Relaxed structures: Ca3SnI8

Biaxial strain was applied to Ca3SnI8 in the (0001) plane. Positive strain is tensile. The atoms and the rest of the lattice relaxed, so that the only stress is the imposed one.

Ca3SnI8 (P3m1), relaxed in LDA (CP2K):
{"group": "P3m1", "cell": {"a": 4.381, "c": 27.249}, "sites": [["Ca", "1b", "1/3", "2/3", 0.0007], ["Ca", "1c", "2/3", "1/3", 0.2503], ["Ca", "1c", "2/3", "1/3", 0.4988], ["I", "1a", 0, 0, 0.0652], ["I", "1a", 0, 0, 0.3147], ["I", "1a", 0, 0, 0.5633], ["I", "1a", 0, 0, 0.8185], ["I", "1b", "1/3", "2/3", 0.1858], ["I", "1b", "1/3", "2/3", 0.4343], ["I", "1c", "2/3", "1/3", 0.682], ["I", "1c", "2/3", "1/3", 0.9362], ["Sn", "1b", "1/3", "2/3", 0.7502]]}

Ca3SnI8 (P3m1), -1% biaxial strain in the (0001) plane, relaxed in rev-vdW-DF2 (VASP):
{"group": "P3m1", "cell": {"a": 4.424, "c": 28.168}, "sites": [["Ca", "1b", "1/3", "2/3", 0.0009], ["Ca", "1c", "2/3", "1/3", 0.2502], ["Ca", "1c", "2/3", "1/3", 0.4987], ["I", "1a", 0, 0, 0.0647], ["I", "1a", 0, 0, 0.314], ["I", "1a", 0, 0, 0.5625], ["I", "1a", 0, 0, 0.8181], ["I", "1b", "1/3", "2/3", 0.1864], ["I", "1b", "1/3", "2/3", 0.4349], ["I", "1c", "2/3", "1/3", 0.6823], ["I", "1c", "2/3", "1/3", 0.9371], ["Sn", "1b", "1/3", "2/3", 0.7502]]}

Ca3SnI8 (P3m1), -1% biaxial strain in the (0001) plane, relaxed in LDA (CP2K):
{"group": "P3m1", "cell": {"a": 4.337, "c": 27.484}, "sites": [["Ca", "1b", "1/3", "2/3", 0.0008], ["Ca", "1c", "2/3", "1/3", 0.2503], ["Ca", "1c", "2/3", "1/3", 0.4987], ["I", "1a", 0, 0, 0.0655], ["I", "1a", 0, 0, 0.3149], ["I", "1a", 0, 0, 0.5634], ["I", "1a", 0, 0, 0.8188], ["I", "1b", "1/3", "2/3", 0.1856], ["I", "1b", "1/3", "2/3", 0.434], ["I", "1c", "2/3", "1/3", 0.6817], ["I", "1c", "2/3", "1/3", 0.9361], ["Sn", "1b", "1/3", "2/3", 0.7502]]}

Ca3SnI8 (P3m1), -0.5% biaxial strain in the (0001) plane, relaxed in rev-vdW-DF2 (VASP):
{"group": "P3m1", "cell": {"a": 4.447, "c": 28.056}, "sites": [["Ca", "1b", "1/3", "2/3", 0.0008], ["Ca", "1c", "2/3", "1/3", 0.2502], ["Ca", "1c", "2/3", "1/3", 0.4988], ["I", "1a", 0, 0, 0.0645], ["I", "1a", 0, 0, 0.3138], ["I", "1a", 0, 0, 0.5625], ["I", "1a", 0, 0, 0.818], ["I", "1b", "1/3", "2/3", 0.1865], ["I", "1b", "1/3", "2/3", 0.4351], ["I", "1c", "2/3", "1/3", 0.6824], ["I", "1c", "2/3", "1/3", 0.9372], ["Sn", "1b", "1/3", "2/3", 0.7502]]}

Ca3SnI8 (P3m1), -0.5% biaxial strain in the (0001) plane, relaxed in LDA (CP2K):
{"group": "P3m1", "cell": {"a": 4.359, "c": 27.368}, "sites": [["Ca", "1b", "1/3", "2/3", 0.0008], ["Ca", "1c", "2/3", "1/3", 0.2503], ["Ca", "1c", "2/3", "1/3", 0.4987], ["I", "1a", 0, 0, 0.0653], ["I", "1a", 0, 0, 0.3148], ["I", "1a", 0, 0, 0.5633], ["I", "1a", 0, 0, 0.8186], ["I", "1b", "1/3", "2/3", 0.1857], ["I", "1b", "1/3", "2/3", 0.4342], ["I", "1c", "2/3", "1/3", 0.6818], ["I", "1c", "2/3", "1/3", 0.9362], ["Sn", "1b", "1/3", "2/3", 0.7502]]}

Ca3SnI8 (P3m1), +0.5% biaxial strain in the (0001) plane, relaxed in rev-vdW-DF2 (VASP):
{"group": "P3m1", "cell": {"a": 4.491, "c": 27.827}, "sites": [["Ca", "1b", "1/3", "2/3", 0.0008], ["Ca", "1c", "2/3", "1/3", 0.2502], ["Ca", "1c", "2/3", "1/3", 0.4989], ["I", "1a", 0, 0, 0.0642], ["I", "1a", 0, 0, 0.3136], ["I", "1a", 0, 0, 0.5623], ["I", "1a", 0, 0, 0.8177], ["I", "1b", "1/3", "2/3", 0.1868], ["I", "1b", "1/3", "2/3", 0.4354], ["I", "1c", "2/3", "1/3", 0.6827], ["I", "1c", "2/3", "1/3", 0.9373], ["Sn", "1b", "1/3", "2/3", 0.7502]]}

Ca3SnI8 (P3m1), +0.5% biaxial strain in the (0001) plane, relaxed in LDA (CP2K):
{"group": "P3m1", "cell": {"a": 4.403, "c": 27.129}, "sites": [["Ca", "1b", "1/3", "2/3", 0.0007], ["Ca", "1c", "2/3", "1/3", 0.2503], ["Ca", "1c", "2/3", "1/3", 0.4988], ["I", "1a", 0, 0, 0.065], ["I", "1a", 0, 0, 0.3146], ["I", "1a", 0, 0, 0.5632], ["I", "1a", 0, 0, 0.8184], ["I", "1b", "1/3", "2/3", 0.1859], ["I", "1b", "1/3", "2/3", 0.4345], ["I", "1c", "2/3", "1/3", 0.6821], ["I", "1c", "2/3", "1/3", 0.9363], ["Sn", "1b", "1/3", "2/3", 0.7502]]}

Ca3SnI8 (P3m1), +1% biaxial strain in the (0001) plane, relaxed in rev-vdW-DF2 (VASP):
{"group": "P3m1", "cell": {"a": 4.514, "c": 27.711}, "sites": [["Ca", "1b", "1/3", "2/3", 0.0008], ["Ca", "1c", "2/3", "1/3", 0.2502], ["Ca", "1c", "2/3", "1/3", 0.4989], ["I", "1a", 0, 0, 0.0641], ["I", "1a", 0, 0, 0.3135], ["I", "1a", 0, 0, 0.5622], ["I", "1a", 0, 0, 0.8175], ["I", "1b", "1/3", "2/3", 0.1869], ["I", "1b", "1/3", "2/3", 0.4356], ["I", "1c", "2/3", "1/3", 0.6828], ["I", "1c", "2/3", "1/3", 0.9374], ["Sn", "1b", "1/3", "2/3", 0.7501]]}

Ca3SnI8 (P3m1), +1% biaxial strain in the (0001) plane, relaxed in LDA (CP2K):
{"group": "P3m1", "cell": {"a": 4.425, "c": 27.013}, "sites": [["Ca", "1b", "1/3", "2/3", 0.0006], ["Ca", "1c", "2/3", "1/3", 0.2503], ["Ca", "1c", "2/3", "1/3", 0.4989], ["I", "1a", 0, 0, 0.0649], ["I", "1a", 0, 0, 0.3145], ["I", "1a", 0, 0, 0.5631], ["I", "1a", 0, 0, 0.8182], ["I", "1b", "1/3", "2/3", 0.186], ["I", "1b", "1/3", "2/3", 0.4346], ["I", "1c", "2/3", "1/3", 0.6822], ["I", "1c", "2/3", "1/3", 0.9363], ["Sn", "1b", "1/3", "2/3", 0.7502]]}

Ca3SnI8 (P3m1), +1% biaxial strain in the (0001) plane, other dimensions held, relaxed in rev-vdW-DF2 (VASP):
{"group": "P3m1", "cell": {"a": 4.514, "c": 27.942}, "sites": [["Ca", "1b", "1/3", "2/3", 0.0008], ["Ca", "1c", "2/3", "1/3", 0.2502], ["Ca", "1c", "2/3", "1/3", 0.4989], ["I", "1a", 0, 0, 0.0637], ["I", "1a", 0, 0, 0.3131], ["I", "1a", 0, 0, 0.5618], ["I", "1a", 0, 0, 0.8172], ["I", "1b", "1/3", "2/3", 0.1872], ["I", "1b", "1/3", "2/3", 0.4359], ["I", "1c", "2/3", "1/3", 0.6833], ["I", "1c", "2/3", "1/3", 0.9378], ["Sn", "1b", "1/3", "2/3", 0.7502]]}

Ca3SnI8 (P3m1), +1% biaxial strain in the (0001) plane, other dimensions held, relaxed in LDA (CP2K):
{"group": "P3m1", "cell": {"a": 4.425, "c": 27.25}, "sites": [["Ca", "1b", "1/3", "2/3", 0.0007], ["Ca", "1c", "2/3", "1/3", 0.2503], ["Ca", "1c", "2/3", "1/3", 0.4988], ["I", "1a", 0, 0, 0.0645], ["I", "1a", 0, 0, 0.3141], ["I", "1a", 0, 0, 0.5627], ["I", "1a", 0, 0, 0.8178], ["I", "1b", "1/3", "2/3", 0.1864], ["I", "1b", "1/3", "2/3", 0.435], ["I", "1c", "2/3", "1/3", 0.6827], ["I", "1c", "2/3", "1/3", 0.9368], ["Sn", "1b", "1/3", "2/3", 0.7502]]}
